Ca2PBr (P-6m2)

This crystal was modelled from Mg2PCl (P3m1; itself made from CdS by substitution) by replacing Cl by Br, then replacing Mg by Ca.

r2SCAN: meta-GGA DFT (VASP), gave the structure
HSE06@PBE: hybrid DFT (GPAW), at the r2SCAN geometry
PBEsol: plane-wave DFT (VASP), relaxed for itself
revTPSS: meta-GGA DFT (VASP), relaxed for itself

Computing times, on virtual CPUs of a shared server
Method | k-points | One run
r2SCAN (VASP) | 10×10×7 | not given
r2SCAN (GPAW) | 10×10×7 | 3.1 min on 4 CPUs
PBEsol (VASP) | 10×10×7 | not given
revTPSS (VASP) | 10×10×7 | not given
HSE06@PBE (GPAW) | 6×6×4 | 4.1 min on 2 CPUs
One run is the wall time to compute the 4-atom cell from scratch, at fixed geometry with those k-points, plus any analysis of its bands, orbitals and charges, which differs between methods.

The formation energy's elemental references include the Br2 molecule and orthorhombic P.

The crystal is hexagonal (P-6m2). Its primitive cell in POSCAR format:
Ca2PBr
1.0
4.3675 2.5216 0
-4.3675 2.5216 0
0 0 5.7654
Ca P Br
2 1 1
Direct
0 0 0.4385
0.6667 0.3333 0.9385
0 0 0.9385
0.6667 0.3333 0.4385

Band gap (eV): r2SCAN gives 1.67, HSE06@PBE gives 2.07, PBEsol gives 1.31, revTPSS gives 1.50
Formation energy (eV/atom): r2SCAN gives −1.600, PBEsol gives −1.397, revTPSS gives −1.427
Volume per atom (Å³): r2SCAN gives 31.75, PBEsol gives 30.72, revTPSS gives 31.79
Bulk modulus (GPa): PBEsol gives 37
Harmonic-mean electron mass (m_e): r2SCAN gives 0.324, revTPSS gives 0.304
Harmonic-mean hole mass (m_e): r2SCAN gives 0.97, revTPSS gives 0.94
Shear modulus (GPa): PBEsol gives 12
Highest TO phonon at Γ (cm⁻¹): PBEsol gives 235

In r2SCAN the gap is indirect; the valence edge is mainly P p; the conduction edge is mainly Ca s, Br s and P s. Local-orbital LDA in the program CP2K disagrees on the harmonic-mean electron mass, giving 0.701 m_e.

At 0 K, PBEsol finds no imaginary vibration at the zone centre.